Relaxed structures: AgFeS2O8

In AgFeS2O8, one Fe atom in 4 was replaced by Ti or Mn. All runs used one cell of 48 atoms, in which the atoms and the lattice relaxed.

AgFeS2O8 (C2/m), spin-polarized, not the ground state, relaxed in r2SCAN:
{"group": "C2/m", "cell": {"a": 8.089, "b": 5.21, "c": 7.26, "beta": 90.37}, "sites": [["Ag", "2a", 0, 0, 0], ["Fe", "2c", 0, 0, 0.5], ["O", "4i", 0.2194, 0.5, 0.101], ["O", "4i", 0.2354, 0, 0.5645], ["O", "8j", 0.0367, 0.268, 0.3018], ["S", "4i", 0.1442, 0.5, 0.2809]]}

AgFeS2O8 (C2/m), spin-polarized, not the ground state, relaxed in PBEsol:
{"group": "C2/m", "cell": {"a": 8.167, "b": 5.214, "c": 7.297, "beta": 92.65}, "sites": [["Ag", "2a", 0, 0, 0], ["Fe", "2c", 0, 0, 0.5], ["O", "4i", 0.2298, 0, 0.4343], ["O", "4i", 0.2373, 0.5, 0.9], ["O", "8j", 0.0476, 0.2671, 0.6978], ["S", "4i", 0.1553, 0.5, 0.7182]]}

Ti substituting for Fe in AgFeS2O8 (C2/m), 1 in 4, spin-polarized, not the ground state, relaxed in r2SCAN:
{"group": "C2/m", "cell": {"a": 14.533, "b": 10.46, "c": 10.882, "beta": 131.65}, "sites": [["Ag", "4h", 0, 0.2633, 0.5], ["Ag", "4i", 0.2447, 0.5, 0.995], ["Fe", "2b", 0, 0.5, 0], ["Fe", "4f", 0.25, 0.25, 0.5], ["O", "4i", 0.0585, 0.5, 0.7196], ["O", "4i", 0.0659, 0, 0.7286], ["O", "4i", 0.0786, 0, 0.2277], ["O", "4i", 0.0865, 0.5, 0.236], ["O", "8j", 0.1139, 0.1313, 0.0385], ["O", "8j", 0.1182, 0.3624, 0.0354], ["O", "8j", 0.1259, 0.1158, 0.455], ["O", "8j", 0.1326, 0.3846, 0.4629], ["O", "8j", 0.1646, 0.251, 0.2643], ["O", "8j", 0.1923, 0.2574, 0.7832], ["S", "4i", 0.0627, 0, 0.3521], ["S", "4i", 0.0693, 0.5, 0.3557], ["S", "8j", 0.1814, 0.2495, 0.1451], ["Ti", "2a", 0, 0, 0]]}

Ti substituting for Fe in AgFeS2O8 (C2/m), 1 in 4, spin-polarized, not the ground state, relaxed in PBEsol:
{"group": "C2/m", "cell": {"a": 14.722, "b": 10.461, "c": 10.722, "beta": 130.1}, "sites": [["Ag", "4h", 0, 0.2709, 0.5], ["Ag", "4i", 0.2458, 0, 0.0008], ["Fe", "2a", 0, 0, 0], ["Fe", "4f", 0.25, 0.25, 0.5], ["O", "4i", 0.1466, 0.5, 0.2206], ["O", "4i", 0.1471, 0, 0.231], ["O", "4i", 0.1716, 0, 0.7444], ["O", "4i", 0.172, 0.5, 0.7394], ["O", "8j", 0.0676, 0.369, 0.9494], ["O", "8j", 0.075, 0.137, 0.9527], ["O", "8j", 0.0788, 0.2565, 0.7628], ["O", "8j", 0.1033, 0.2489, 0.2699], ["O", "8j", 0.1763, 0.3839, 0.5488], ["O", "8j", 0.179, 0.1163, 0.556], ["S", "4i", 0.2183, 0, 0.659], ["S", "4i", 0.221, 0.5, 0.6565], ["S", "8j", 0.028, 0.2503, 0.8424], ["Ti", "2b", 0, 0.5, 0]]}

Mn substituting for Fe in AgFeS2O8 (C2/m), 1 in 4, spin-polarized, not the ground state, relaxed in r2SCAN:
{"group": "C2/m", "cell": {"a": 14.529, "b": 10.462, "c": 10.714, "beta": 131.54}, "sites": [["Ag", "4h", 0, 0.2519, 0.5], ["Ag", "4i", 0.2457, 0.5, 0.9917], ["Fe", "2b", 0, 0.5, 0], ["Fe", "4f", 0.25, 0.25, 0.5], ["Mn", "2a", 0, 0, 0], ["O", "4i", 0.0553, 0.5, 0.7106], ["O", "4i", 0.0604, 0, 0.729], ["O", "4i", 0.0865, 0.5, 0.2382], ["O", "4i", 0.0887, 0, 0.2314], ["O", "8j", 0.1167, 0.3677, 0.0335], ["O", "8j", 0.1188, 0.1365, 0.0341], ["O", "8j", 0.1307, 0.1154, 0.4582], ["O", "8j", 0.1357, 0.3843, 0.4695], ["O", "8j", 0.1642, 0.2522, 0.2635], ["O", "8j", 0.1909, 0.2461, 0.7815], ["S", "4i", 0.0673, 0, 0.3504], ["S", "4i", 0.0712, 0.5, 0.3616], ["S", "8j", 0.1814, 0.2519, 0.1415]]}

Mn substituting for Fe in AgFeS2O8 (C2/m), 1 in 4, spin-polarized, not the ground state, relaxed in PBEsol:
{"group": "C2/m", "cell": {"a": 14.559, "b": 10.462, "c": 10.727, "beta": 131.04}, "sites": [["Ag", "4h", 0, 0.2481, 0.5], ["Ag", "4i", 0.2468, 0, 0.9921], ["Fe", "2b", 0, 0.5, 0], ["Fe", "4f", 0.25, 0.25, 0.5], ["Mn", "2a", 0, 0, 0], ["O", "4i", 0.1408, 0, 0.2265], ["O", "4i", 0.1498, 0.5, 0.2327], ["O", "4i", 0.1626, 0, 0.7272], ["O", "4i", 0.1762, 0.5, 0.7461], ["O", "8j", 0.0782, 0.3677, 0.9566], ["O", "8j", 0.0787, 0.1351, 0.956], ["O", "8j", 0.0831, 0.2521, 0.7656], ["O", "8j", 0.1016, 0.2521, 0.2683], ["O", "8j", 0.1712, 0.1163, 0.5407], ["O", "8j", 0.1775, 0.384, 0.5523], ["S", "4i", 0.2148, 0, 0.6488], ["S", "4i", 0.2221, 0.5, 0.6601], ["S", "8j", 0.034, 0.2514, 0.8482]]}
